Relaxed structures: Hf5AgIn4

In Hf5AgIn4, every Hf atom was replaced by Ti or Ta. Each began in the structure of Hf5AgIn4, and the atoms and the lattice relaxed within its symmetry.

Hf5AgIn4 (P4/mmm), relaxed in PBEsol (VASP):
{"group": "P4/mmm", "cell": {"a": 3.067, "c": 21.609}, "sites": [["Ag", "1d", 0.5, 0.5, 0.5], ["Hf", "1a", 0, 0, 0], ["Hf", "2g", 0, 0, 0.2049], ["Hf", "2g", 0, 0, 0.408], ["In", "2h", 0.5, 0.5, 0.1024], ["In", "2h", 0.5, 0.5, 0.3064]]}

Hf5AgIn4 (P4/mmm), relaxed in SOGGA (VASP):
{"group": "P4/mmm", "cell": {"a": 3.061, "c": 21.532}, "sites": [["Ag", "1d", 0.5, 0.5, 0.5], ["Hf", "1a", 0, 0, 0], ["Hf", "2g", 0, 0, 0.205], ["Hf", "2g", 0, 0, 0.4081], ["In", "2h", 0.5, 0.5, 0.1025], ["In", "2h", 0.5, 0.5, 0.3065]]}

Ti5AgIn4 (P4/mmm), relaxed in PBEsol (VASP):
{"group": "P4/mmm", "cell": {"a": 2.944, "c": 20.777}, "sites": [["Ag", "1d", 0.5, 0.5, 0.5], ["In", "2h", 0.5, 0.5, 0.1021], ["In", "2h", 0.5, 0.5, 0.3058], ["Ti", "1a", 0, 0, 0], ["Ti", "2g", 0, 0, 0.2041], ["Ti", "2g", 0, 0, 0.4072]]}

Ti5AgIn4 (P4/mmm), relaxed in SOGGA (VASP):
{"group": "P4/mmm", "cell": {"a": 2.937, "c": 20.716}, "sites": [["Ag", "1d", 0.5, 0.5, 0.5], ["In", "2h", 0.5, 0.5, 0.1021], ["In", "2h", 0.5, 0.5, 0.3058], ["Ti", "1a", 0, 0, 0], ["Ti", "2g", 0, 0, 0.2042], ["Ti", "2g", 0, 0, 0.4073]]}

Ta5AgIn4 (P4/mmm), relaxed in PBEsol (VASP):
{"group": "P4/mmm", "cell": {"a": 2.902, "c": 21.998}, "sites": [["Ag", "1d", 0.5, 0.5, 0.5], ["In", "2h", 0.5, 0.5, 0.1018], ["In", "2h", 0.5, 0.5, 0.3059], ["Ta", "1a", 0, 0, 0], ["Ta", "2g", 0, 0, 0.2039], ["Ta", "2g", 0, 0, 0.4068]]}

Ta5AgIn4 (P4/mmm), relaxed in SOGGA (VASP):
{"group": "P4/mmm", "cell": {"a": 2.897, "c": 21.899}, "sites": [["Ag", "1d", 0.5, 0.5, 0.5], ["In", "2h", 0.5, 0.5, 0.1018], ["In", "2h", 0.5, 0.5, 0.3059], ["Ta", "1a", 0, 0, 0], ["Ta", "2g", 0, 0, 0.2039], ["Ta", "2g", 0, 0, 0.4068]]}

Ta5AgIn4 (P4/mmm), held on the lattice of Hf5AgIn4, relaxed in r2SCAN (VASP):
{"group": "P4/mmm", "cell": {"a": 3.089, "c": 21.841}, "sites": [["Ag", "1d", 0.5, 0.5, 0.5], ["In", "2h", 0.5, 0.5, 0.1021], ["In", "2h", 0.5, 0.5, 0.3068], ["Ta", "1a", 0, 0, 0], ["Ta", "2g", 0, 0, 0.2044], ["Ta", "2g", 0, 0, 0.4076]]}

Ta5AgIn4 (P4/mmm), held on the lattice of Hf5AgIn4, relaxed in PBEsol (VASP):
{"group": "P4/mmm", "cell": {"a": 3.067, "c": 21.609}, "sites": [["Ag", "1d", 0.5, 0.5, 0.5], ["In", "2h", 0.5, 0.5, 0.1022], ["In", "2h", 0.5, 0.5, 0.3072], ["Ta", "1a", 0, 0, 0], ["Ta", "2g", 0, 0, 0.2046], ["Ta", "2g", 0, 0, 0.4082]]}

Ta5AgIn4 (P4/mmm), held on the lattice of Hf5AgIn4, relaxed in SOGGA (VASP):
{"group": "P4/mmm", "cell": {"a": 3.061, "c": 21.532}, "sites": [["Ag", "1d", 0.5, 0.5, 0.5], ["In", "2h", 0.5, 0.5, 0.1022], ["In", "2h", 0.5, 0.5, 0.3072], ["Ta", "1a", 0, 0, 0], ["Ta", "2g", 0, 0, 0.2046], ["Ta", "2g", 0, 0, 0.4082]]}
